Computed properties of Hf3ZrSiCN2 (P1)

Hf3ZrSiCN2 was built from Hf3ZrC2N2 (Pm; itself made from HfN by substitution) by making a 2 + 2 superlattice of C and Si (010) planes ({11-20} on the underlying hexagonal axes).

How was it computed?
The geometry is from PBEsol (VASP, 520 eV cutoff). Values from the machine-learned potential PET-MAD-S 1.6 follow a separate relaxation.

Computing times, on virtual CPUs of a shared server
Method | k-points | One run
PBEsol (VASP) | 6×6×5 | 3.1 min on 8 CPUs
PET-MAD-S 1.6 | n/a | under 1 s on 1 CPU
One run is the wall time to compute the 16-atom cell from scratch, at fixed geometry with those k-points, plus any analysis of its bands, orbitals and charges, which differs between methods.

The density of states is a broadened average over interpolated bands, and can be 20% or more from the value at the Fermi level itself. The formation energy's elemental references include diamond-cubic C.

Where are the atoms?
The crystal is triclinic (P1). Its primitive cell in extended XYZ format, in Å:
16
Lattice="1.9094 -5.337 0.1028 -5.7224 0.0052 -0.3858 -0.4579 -0.0332 -7.3165" pbc="T T T"
Si -3.554 -3.997 -5.483
Si 0.123 -4.064 -3.903
C -2.865 -4.017 -1.974
C -0.108 -4.025 -0.086
N -3.909 -1.289 -0.368
N -3.743 -1.284 -3.515
N -1.592 -1.393 -5.938
N -0.976 -1.347 -1.795
Zr -2.008 -2.675 -0.313
Zr -2.028 -2.509 -3.591
Hf 1.779 -5.325 -0.034
Hf -5.479 -0.18 -3.495
Hf 0.141 -2.526 -5.988
Hf -4.755 -2.691 -2.027
Hf -3.303 -0.194 -5.914
Hf -0.974 -5.338 -1.74

What does the calculation predict?
Property | Method and value
Formation energy (eV/atom) | PBEsol gives −1.235, PET-MAD-S 1.6 gives −1.263
Volume per atom (Å³) | PBEsol gives 13.90, PET-MAD-S 1.6 gives 14.14
Bulk modulus (GPa) | PET-MAD-S 1.6 gives 162
Density of states within 0.4 eV of E_F (states/eV per atom) | PBEsol gives 0.31

It has no band gap in PBEsol, and the states at the Fermi level are mainly Hf d and Zr d.

What is known of its stability?
At 0 K, PET-MAD-S 1.6 finds no imaginary vibration in a supercell of 64 atoms.